Relaxed structures: TiSn2Se6

In a sheet of TiSn2Se6, one Sn atom in 6 was replaced by Al or In. All runs used one cell of 27 atoms, in which the atoms and the in-plane lattice relaxed.

A sheet of TiSn2Se6, relaxed in PBE (GPAW):
27
Lattice="2.0766 -11.0086 0 8.7566 7.352 0 0 0 16.2227" pbc="T T F"
Se 5.732 -6.519 6.498
Se 5.039 -2.849 6.498
Se 4.347 0.82 6.498
Se 2.701 -8.991 6.584
Se 2.008 -5.321 6.584
Se 8.774 -4.045 6.555
Se 1.316 -1.652 6.584
Se 8.082 -0.375 6.555
Se 7.39 3.294 6.555
Sn 4.969 -8.563 8.098
Ti 1.384 -7.339 8.111
Sn 4.277 -4.893 8.098
Ti 0.692 -3.67 8.111
Sn 7.248 -2.433 8.125
Sn 3.585 -1.224 8.098
Ti 0 0 8.111
Sn 6.556 1.237 8.125
Sn 5.864 4.906 8.125
Se 9.517 -2.005 9.638
Se 8.825 1.665 9.638
Se 8.133 5.334 9.638
Se 3.443 -6.951 9.667
Se 6.486 -4.477 9.724
Se 2.751 -3.281 9.667
Se 5.794 -0.807 9.724
Se 2.059 0.388 9.667
Se 5.102 2.862 9.724

Al substituting for Sn in a sheet of TiSn2Se6, 1 in 6, relaxed in PBE (GPAW):
27
Lattice="2.0596 -10.9184 0 8.6364 7.2826 0 0 0 16.2227" pbc="T T F"
Se 2.682 -8.869 6.535
Se 5.671 -6.468 6.519
Se 4.984 -2.829 6.519
Se 1.326 -1.682 6.535
Se 1.987 -5.279 6.607
Se 8.619 -4.028 6.562
Se 7.868 -0.286 6.566
Se 4.354 0.821 6.558
Se 7.223 3.133 6.566
Ti 0.088 0.017 7.897
Sn 4.24 -4.854 8.141
Ti 9.872 0.012 8.101
Al 6.439 1.215 8.11
Ti 9.198 3.585 8.101
Sn 7.169 -2.376 8.165
Sn 3.596 -1.19 8.153
Sn 2.916 2.419 8.153
Sn 5.811 4.824 8.165
Se 9.457 -2.012 9.623
Se 8.632 1.628 9.635
Se 8.074 5.319 9.623
Se 3.384 -6.919 9.659
Se 2.691 -3.242 9.659
Se 5.792 -0.68 9.704
Se 1.981 0.374 9.682
Se 5.146 2.743 9.704
Se 6.426 -4.441 9.764

In substituting for Sn in a sheet of TiSn2Se6, 1 in 6, relaxed in PBE (GPAW):
27
Lattice="2.0745 -10.9972 0 8.7335 7.3417 0 0 0 16.2227" pbc="T T F"
Se 4.218 0.796 6.389
Se 5.708 -6.488 6.464
Se 5.026 -2.875 6.464
Se 8.149 -0.413 6.54
Se 7.438 3.353 6.54
Se 2.681 -8.959 6.624
Se 1.934 -5.33 6.633
Se 8.786 -4.037 6.587
Se 1.307 -1.678 6.624
In 6.468 1.22 7.927
Sn 4.238 -4.895 8.082
Sn 7.218 -2.425 8.11
Sn 3.593 -1.209 8.06
Ti 0.085 0.016 8.111
Sn 2.906 2.435 8.06
Sn 5.839 4.888 8.11
Ti 10.032 0.035 8.256
Ti 9.355 3.622 8.256
Se 3.486 -6.982 9.661
Se 6.46 -4.476 9.704
Se 2.777 -3.225 9.661
Se 9.484 -2.025 9.674
Se 5.791 -0.777 9.659
Se 2.072 0.391 9.705
Se 5.11 2.833 9.659
Se 8.094 5.341 9.674
Se 8.909 1.681 9.774
